PtPd3Si2Ge2 (Cmc21)

This crystal was modelled from PtPd3Si4 (Cmc21; itself made from PdSi by substitution) by replacing 50% of the Si by Ge in an ordered pattern.

VASP relaxed the cell in r2SCAN, with PBE PAW potentials (Si, Ge_d, Pd, Pt), a 500 eV cutoff, Gaussian smearing of 0.1 eV. A copy was also relaxed with PBEsol (GPAW) and the machine-learned potential PET-OMat-S.

Computing times, on virtual CPUs of a shared server
Method | k-points | One run
r2SCAN (VASP) | 6×6×6 | not given
r2SCAN (GPAW) | 6×6×6 | 12 min on 8 CPUs
PBEsol (GPAW) | 6×6×6 | 5.7 min on 8 CPUs
LAK (VASP) | 6×6×6 | not given
PET-OMat-S | n/a | under 1 s on 1 CPU
One run is the wall time to compute the 16-atom cell from scratch, at fixed geometry with those k-points, plus any analysis of its bands, orbitals and charges, which differs between methods.

The density of states is a broadened average over interpolated bands, and can be 20% or more from the value at the Fermi level itself.

The crystal is orthorhombic (Cmc21). Its primitive cell in fractional coordinates:
a, b, c = 7.114, 7.114, 5.666 Å; α, β, γ = 90°, 90°, 119.91°
Ge 0.9189 0.0811 0.3172
Ge 0.0811 0.9189 0.8172
Ge 0.4104 0.5896 0.3224
Ge 0.5896 0.4104 0.8224
Si 0.5799 0.911 0.6845
Si 0.4201 0.089 0.1845
Si 0.089 0.4201 0.6845
Si 0.911 0.5799 0.1845
Pd 0.2181 0.7819 0.4966
Pd 0.2843 0.2221 0.4989
Pd 0.2221 0.2843 0.9989
Pd 0.7779 0.7157 0.4989
Pd 0.7819 0.2181 0.9966
Pd 0.7157 0.7779 0.9989
Pt 0.2738 0.7262 0.9969
Pt 0.7262 0.2738 0.4969

Formation energy (eV/atom): r2SCAN gives −0.499, PBEsol gives −0.577, PET-OMat-S gives −0.502
Volume per atom (Å³): r2SCAN gives 15.53, PBEsol gives 15.29, PET-OMat-S gives 15.92
Bulk modulus (GPa): PET-OMat-S gives 138
Density of states within 0.4 eV of E_F (states/eV per atom): r2SCAN gives 0.26, PBEsol gives 0.27

It has no band gap in r2SCAN.

At 0 K, PET-OMat-S finds no imaginary vibration in a supercell of 32 atoms. Its r2SCAN energy of mixing from PtPd3Si4 and PtPd3Ge4 in the Cmc21 structure is +10 meV/atom.